Trigonal Ca2Ir3As from first principles

Ca2Ir3As was built from Ca2Rh3As (R-3m) by replacing Rh by Ir.

Method
Structure relaxed by r2SCAN in our DFT code. Relaxed separately: the hybrid HSE06 (our DFT code), PBEsol (our DFT code) and the machine-learned potential SevenNet-l3i5.

Computing times, on virtual CPUs of a shared Intel Xeon server
Method | k-points | One run
r2SCAN (our DFT code) | 9×9×9 | 79 s on 1 CPU
r2SCAN (VASP) | 9×9×9 | not given
PBEsol (our DFT code) | 9×9×9 | 74 s on 1 CPU
r2SCAN+rVV10 (our DFT code) | 9×9×9 | 1.8 min on 2 CPUs
TM (VASP) | 9×9×9 | not given
HSE06 (our DFT code) | 7×7×7 | 74 s on 4 CPUs
SevenNet-l3i5 | n/a | under 1 s on 1 CPU
One run is the wall time to compute the 6-atom cell from scratch, at fixed geometry with those k-points, plus any analysis of its bands, orbitals and charges, which differs between methods.

HSE06 tends to make a metal's bands too wide and its moments too large, so a GGA is often nearer to measurement. The density of states is a broadened average over interpolated bands, and can be 20% or more from the value at the Fermi level itself.

Structure
The crystal is trigonal (R-3m). Its primitive cell in POSCAR format:
Ca2Ir3As
1.0
0 -3.1817 4.0297
2.7554 1.5908 4.0297
-2.7554 1.5908 4.0297
Ca As Ir
2 1 3
Direct
0.3755 0.3755 0.3755
0.6245 0.6245 0.6245
0 0 0
0 0 0.5
0.5 0 0
0 0.5 0

Properties
Property | r2SCAN | HSE06 | PBEsol | SevenNet-l3i5
Formation energy (eV/atom) | −0.601 | −0.590 | −0.509 | −0.449
Volume per atom (Å³) | 17.66 | 17.56 | 17.37 | 18.29
Bulk modulus (GPa) | n/a | 157 | 158 | 113
Density of states at E_F (states/eV per atom) | 0.47 | 0.33 | 0.53 | n/a
Shear modulus (GPa) | n/a | 64 | 64 | 42
Debye temperature from elasticity (K) | n/a | 302 | 301 | 247
Highest phonon at Γ (cm⁻¹) | 258 | n/a | 257 | 240

It has no band gap in r2SCAN, and the states at the Fermi level are mainly Ir d. It has none in HSE06 either.

Stability
At 0 K, r2SCAN finds it unstable, with imaginary vibration at the zone centre (down to 30i cm⁻¹), though PBEsol finds no imaginary vibration at the zone centre.